Ti3Ir2NiGa3 (P-62m)

The starting structure is a calculated one from the Open Quantum Materials Database.

We optimised the atoms and lattice with plane-wave r2SCAN in our DFT code, keeping the symmetry. We then ran the hybrid HSE06 (our DFT code) on the result. For comparison we relaxed it with PBEsol (our DFT code) and the machine-learned potential MACE-MPA-0.

Computing times, on virtual CPUs of a shared AMD EPYC server
Method | k-points | One run
r2SCAN (our DFT code) | 6×6×12 | 76 s on 1 CPU
r2SCAN (VASP) | 6×6×12 | not given
PBEsol (our DFT code) | 6×6×12 | 59 s on 1 CPU
r2SCAN+rVV10 (our DFT code) | 6×6×12 | 47 s on 1 CPU
HLE17 (VASP) | 6×6×12 | not given
r2SCAN-L (VASP) | 6×6×12 | not given
HSE06 (our DFT code) | 6×6×11 | 2.9 min on 8 CPUs
MACE-MPA-0 | n/a | under 1 s on 1 CPU
One run is the wall time to compute the 9-atom cell from scratch, at fixed geometry with those k-points, plus any analysis of its bands, orbitals and charges, which differs between methods.

The properties listed below are for a state with no moment on Ni. HSE06 tends to make a metal's bands too wide and its moments too large, so a GGA is often nearer to measurement. The density of states is a broadened average over interpolated bands, and can be 20% or more from the value at the Fermi level itself.

Hexagonal, P-62m (No. 189), with a = 7.102 Å, c = 2.995 Å
Ti 3f (0, 0.3847, 0)
Ni 1a (0, 0, 0)
Ga 3g (0, 0.7304, 1/2)
Ir 2d (1/3, 2/3, 1/2)

Property | r2SCAN | HSE06 | PBEsol | MACE-MPA-0
Formation energy (eV/atom) | −0.810 | n/a | −0.766 | −0.741
Volume per atom (Å³) | 14.54 | n/a | 14.31 | 14.75
Bulk modulus (GPa) | n/a | n/a | 190 | 146
Density of states at E_F (states/eV per atom) | 0.22 | 0.10 | 0.38 | n/a
Shear modulus (GPa) | n/a | n/a | 93 | 65
Debye temperature from elasticity (K) | n/a | n/a | 412 | 346
Highest phonon at Γ (cm⁻¹) | n/a | n/a | 315 | 232

It has no band gap in r2SCAN. It has none in HSE06 either.

At 0 K, PBEsol finds no imaginary vibration at the zone centre.